Relaxed structures: Sr2SnO4

In Sr2SnO4, one Sn atom in 4 was replaced by Ti, Pt or Au. All runs used one cell of 28 atoms, in which the atoms and the lattice relaxed.

Ti substituting for Sn in Sr2SnO4 (P42/ncm), 1 in 4, relaxed in HSE06:
{"group": "C2/m", "cell": {"a": 8.076, "b": 8.051, "c": 12.477, "beta": 90.01}, "sites": [["O", "4g", 0, 0.2438, 0], ["O", "4h", 0, 0.2494, 0.5], ["O", "4i", 0.0289, 0, 0.1558], ["O", "4i", 0.0293, 0.5, 0.838], ["O", "4i", 0.2441, 0, 0.9825], ["O", "4i", 0.2495, 0.5, 0.5247], ["O", "8j", 0.2499, 0.2845, 0.3363], ["Sn", "2b", 0, 0.5, 0], ["Sn", "4f", 0.25, 0.25, 0.5], ["Sr", "4i", 0.0103, 0, 0.6497], ["Sr", "4i", 0.0112, 0.5, 0.3524], ["Sr", "8j", 0.2488, 0.2403, 0.1442], ["Ti", "2a", 0, 0, 0]]}

Ti substituting for Sn in Sr2SnO4 (P42/ncm), 1 in 4, relaxed in PBEsol:
{"group": "C2/m", "cell": {"a": 8.093, "b": 8.056, "c": 12.391, "beta": 90.01}, "sites": [["O", "4g", 0, 0.2433, 0], ["O", "4h", 0, 0.25, 0.5], ["O", "4i", 0.0341, 0, 0.1569], ["O", "4i", 0.0344, 0.5, 0.8366], ["O", "4i", 0.2437, 0, 0.9794], ["O", "4i", 0.25, 0, 0.471], ["O", "8j", 0.25, 0.2892, 0.3349], ["Sn", "2b", 0, 0.5, 0], ["Sn", "4f", 0.25, 0.25, 0.5], ["Sr", "4i", 0.0117, 0, 0.6498], ["Sr", "4i", 0.0126, 0.5, 0.3525], ["Sr", "8j", 0.2483, 0.2384, 0.144], ["Ti", "2a", 0, 0, 0]]}

Ti substituting for Sn in Sr2SnO4 (P42/ncm), 1 in 4, relaxed in r2SCAN:
{"group": "C2/m", "cell": {"a": 8.07, "b": 8.049, "c": 12.544, "beta": 90.0}, "sites": [["O", "4g", 0, 0.2441, 0], ["O", "4h", 0, 0.2498, 0.5], ["O", "4i", 0.0252, 0.5, 0.8378], ["O", "4i", 0.0252, 0, 0.1566], ["O", "4i", 0.2443, 0, 0.9849], ["O", "4i", 0.2498, 0.5, 0.522], ["O", "8j", 0.25, 0.2805, 0.3361], ["Sn", "2b", 0, 0.5, 0], ["Sn", "4f", 0.25, 0.25, 0.5], ["Sr", "4i", 0.0087, 0, 0.6495], ["Sr", "4i", 0.0095, 0.5, 0.3525], ["Sr", "8j", 0.2489, 0.2421, 0.1443], ["Ti", "2a", 0, 0, 0]]}

Ti substituting for Sn in Sr2SnO4 (P42/ncm), 1 in 4, relaxed in r2SCAN+rVV10:
{"group": "C2/m", "cell": {"a": 8.036, "b": 8.015, "c": 12.525, "beta": 90.0}, "sites": [["O", "4g", 0, 0.2441, 0], ["O", "4h", 0, 0.249, 0.5], ["O", "4i", 0.0233, 0.5, 0.8375], ["O", "4i", 0.0235, 0, 0.157], ["O", "4i", 0.2443, 0, 0.986], ["O", "4i", 0.2491, 0.5, 0.521], ["O", "8j", 0.2499, 0.2789, 0.3358], ["Sn", "2b", 0, 0.5, 0], ["Sn", "4f", 0.25, 0.25, 0.5], ["Sr", "4i", 0.0077, 0, 0.6495], ["Sr", "4i", 0.0088, 0.5, 0.3525], ["Sr", "8j", 0.249, 0.243, 0.1444], ["Ti", "2a", 0, 0, 0]]}

Pt substituting for Sn in Sr2SnO4 (P42/ncm), 1 in 4, relaxed in HSE06:
{"group": "C2/m", "cell": {"a": 8.09, "b": 8.105, "c": 12.453, "beta": 90.06}, "sites": [["O", "4g", 0, 0.2465, 0], ["O", "4h", 0, 0.2521, 0.5], ["O", "4i", 0.0329, 0.5, 0.8397], ["O", "4i", 0.0347, 0, 0.1617], ["O", "4i", 0.2458, 0, 0.9744], ["O", "4i", 0.2488, 0, 0.475], ["O", "8j", 0.2496, 0.286, 0.3366], ["Pt", "2a", 0, 0, 0], ["Sn", "2b", 0, 0.5, 0], ["Sn", "4f", 0.25, 0.25, 0.5], ["Sr", "4i", 0.0117, 0.5, 0.3526], ["Sr", "4i", 0.0121, 0, 0.649], ["Sr", "8j", 0.2483, 0.2388, 0.1445]]}

Pt substituting for Sn in Sr2SnO4 (P42/ncm), 1 in 4, relaxed in PBEsol:
{"group": "C2/m", "cell": {"a": 8.096, "b": 8.123, "c": 12.37, "beta": 90.07}, "sites": [["O", "4g", 0, 0.2465, 0], ["O", "4h", 0, 0.252, 0.5], ["O", "4i", 0.0369, 0.5, 0.8385], ["O", "4i", 0.0382, 0, 0.163], ["O", "4i", 0.2455, 0, 0.9696], ["O", "4i", 0.2492, 0, 0.4714], ["O", "8j", 0.2495, 0.2901, 0.3352], ["Pt", "2a", 0, 0, 0], ["Sn", "2b", 0, 0.5, 0], ["Sn", "4f", 0.25, 0.25, 0.5], ["Sr", "4i", 0.0133, 0.5, 0.3528], ["Sr", "4i", 0.0134, 0, 0.6491], ["Sr", "8j", 0.2481, 0.2374, 0.1444]]}

Pt substituting for Sn in Sr2SnO4 (P42/ncm), 1 in 4, relaxed in r2SCAN:
{"group": "C2/m", "cell": {"a": 8.091, "b": 8.11, "c": 12.511, "beta": 90.08}, "sites": [["O", "4g", 0, 0.2474, 0], ["O", "4h", 0, 0.251, 0.5], ["O", "4i", 0.0307, 0.5, 0.8394], ["O", "4i", 0.032, 0, 0.1624], ["O", "4i", 0.2467, 0, 0.9752], ["O", "4i", 0.2498, 0, 0.4772], ["O", "8j", 0.2495, 0.2829, 0.3363], ["Pt", "2a", 0, 0, 0], ["Sn", "2b", 0, 0.5, 0], ["Sn", "4f", 0.25, 0.25, 0.5], ["Sr", "4i", 0.0103, 0.5, 0.3526], ["Sr", "4i", 0.0105, 0, 0.6486], ["Sr", "8j", 0.2486, 0.2401, 0.1444]]}

Pt substituting for Sn in Sr2SnO4 (P42/ncm), 1 in 4, relaxed in r2SCAN+rVV10:
{"group": "C2/m", "cell": {"a": 8.057, "b": 8.075, "c": 12.487, "beta": 90.07}, "sites": [["O", "4g", 0, 0.2475, 0], ["O", "4h", 0, 0.2523, 0.5], ["O", "4i", 0.0293, 0.5, 0.839], ["O", "4i", 0.0298, 0, 0.1626], ["O", "4i", 0.2469, 0, 0.9763], ["O", "4i", 0.2485, 0, 0.4781], ["O", "8j", 0.2496, 0.2813, 0.336], ["Pt", "2a", 0, 0, 0], ["Sn", "2b", 0, 0.5, 0], ["Sn", "4f", 0.25, 0.25, 0.5], ["Sr", "4i", 0.0092, 0.5, 0.3526], ["Sr", "4i", 0.01, 0, 0.6487], ["Sr", "8j", 0.2488, 0.2409, 0.1444]]}

Au substituting for Sn in Sr2SnO4 (P42/ncm), 1 in 4, spin-polarized, relaxed in HSE06:
{"group": "C2/m", "cell": {"a": 8.287, "b": 8.164, "c": 12.315, "beta": 90.27}, "sites": [["Au", "2a", 0, 0, 0], ["O", "4g", 0, 0.2447, 0], ["O", "4h", 0, 0.2499, 0.5], ["O", "4i", 0.0417, 0, 0.1617], ["O", "4i", 0.0487, 0.5, 0.8377], ["O", "4i", 0.2381, 0.5, 0.0365], ["O", "4i", 0.2493, 0, 0.4707], ["O", "8j", 0.2489, 0.2929, 0.3369], ["Sn", "2b", 0, 0.5, 0], ["Sn", "4f", 0.25, 0.25, 0.5], ["Sr", "4i", 0.014, 0.5, 0.353], ["Sr", "4i", 0.0164, 0, 0.6472], ["Sr", "8j", 0.2486, 0.235, 0.1446]]}

Au substituting for Sn in Sr2SnO4 (P42/ncm), 1 in 4, spin-polarized, relaxed in PBEsol:
{"group": "C2/m", "cell": {"a": 8.276, "b": 8.185, "c": 12.24, "beta": 90.25}, "sites": [["Au", "2a", 0, 0, 0], ["O", "4g", 0, 0.2461, 0], ["O", "4h", 0, 0.2499, 0.5], ["O", "4i", 0.0434, 0, 0.163], ["O", "4i", 0.0506, 0.5, 0.8359], ["O", "4i", 0.2397, 0.5, 0.038], ["O", "4i", 0.2492, 0, 0.4679], ["O", "8j", 0.249, 0.2958, 0.3354], ["Sn", "2b", 0, 0.5, 0], ["Sn", "4f", 0.25, 0.25, 0.5], ["Sr", "4i", 0.0152, 0.5, 0.3534], ["Sr", "4i", 0.0173, 0, 0.6472], ["Sr", "8j", 0.2486, 0.2341, 0.1443]]}

Au substituting for Sn in Sr2SnO4 (P42/ncm), 1 in 4, spin-polarized, relaxed in r2SCAN:
{"group": "C2/m", "cell": {"a": 8.276, "b": 8.167, "c": 12.382, "beta": 90.26}, "sites": [["Au", "2a", 0, 0, 0], ["O", "4g", 0, 0.246, 0], ["O", "4h", 0, 0.2499, 0.5], ["O", "4i", 0.039, 0, 0.1627], ["O", "4i", 0.0462, 0.5, 0.8373], ["O", "4i", 0.2383, 0.5, 0.035], ["O", "4i", 0.2493, 0, 0.4726], ["O", "8j", 0.2489, 0.29, 0.3366], ["Sn", "2b", 0, 0.5, 0], ["Sn", "4f", 0.25, 0.25, 0.5], ["Sr", "4i", 0.0124, 0.5, 0.3532], ["Sr", "4i", 0.0148, 0, 0.6469], ["Sr", "8j", 0.2489, 0.2364, 0.1445]]}

Au substituting for Sn in Sr2SnO4 (P42/ncm), 1 in 4, spin-polarized, relaxed in r2SCAN+rVV10:
{"group": "C2/m", "cell": {"a": 8.235, "b": 8.131, "c": 12.364, "beta": 90.25}, "sites": [["Au", "2a", 0, 0, 0], ["O", "4g", 0, 0.2462, 0], ["O", "4h", 0, 0.2498, 0.5], ["O", "4i", 0.0374, 0, 0.1629], ["O", "4i", 0.0448, 0.5, 0.837], ["O", "4i", 0.2391, 0.5, 0.0339], ["O", "4i", 0.2494, 0, 0.4734], ["O", "8j", 0.2489, 0.2887, 0.3363], ["Sn", "2b", 0, 0.5, 0], ["Sn", "4f", 0.25, 0.25, 0.5], ["Sr", "4i", 0.0117, 0.5, 0.3532], ["Sr", "4i", 0.0139, 0, 0.647], ["Sr", "8j", 0.2491, 0.2371, 0.1445]]}
